Cubic CaCNi3 from first principles

This crystal was built from MgCNi3 (Pm-3m) by replacing Mg by Ca.

How was it computed?
PBE: plane-wave DFT (GPAW), gave the structure
MACE-MPA-0: machine-learned potential, relaxed for itself
r2SCAN+rVV10: meta-GGA DFT (VASP), at the PBE geometry

Computing times, on virtual CPUs of a shared Intel Xeon (Granite Rapids) server
Method | k-points | One run
PBE (GPAW) | 10×10×10 | 2.8 min on 2 CPUs
r2SCAN+rVV10 (VASP) | 10×10×10 | not given
MACE-MPA-0 | n/a | under 1 s on 1 CPU
One run is the wall time to compute the 5-atom cell from scratch, at fixed geometry with those k-points, plus any analysis of its bands, orbitals and charges, which differs between methods.

A machine-learned potential finds that this structure, once disturbed, distorts and gains at least 38 meV per atom. The density of states is a broadened average over interpolated bands, and can be 20% or more from the value at the Fermi level itself. The formation energy's elemental references include diamond-cubic C. The spins were started parallel, and another order may lie lower.

Where are the atoms?
data_CaCNi3
_symmetry_space_group_name_H-M 'Pm-3m'
_symmetry_Int_Tables_number 221
_cell_length_a 3.958
_cell_length_b 3.958
_cell_length_c 3.958
_cell_angle_alpha 90
_cell_angle_beta 90
_cell_angle_gamma 90
loop_
_atom_site_label
_atom_site_fract_x
_atom_site_fract_y
_atom_site_fract_z
C1 0.5 0.5 0.5
Ca1 0 0 0
Ni1 0 0.5 0.5

What is known of its stability?
At 0 K, PBE in our DFT code finds no imaginary vibration at the zone centre, though MACE-MPA-0 finds it unstable, with imaginary vibration at the zone centre (down to 83i cm⁻¹).

What does the calculation predict?
Property | PBE | MACE-MPA-0 | r2SCAN+rVV10
Formation energy (eV/atom) | −0.036 | −0.053 | n/a
Spin moment per atom (μB) | 0.07 | n/a | 0.36
Volume per atom (Å³) | 12.40 | 12.36 | n/a
Bulk modulus (GPa) | n/a | 148 | n/a
Density of states at E_F (states/eV per atom) | 0.98 | n/a | 0.47

It has no band gap in PBE, and the states at the Fermi level are mainly Ni d.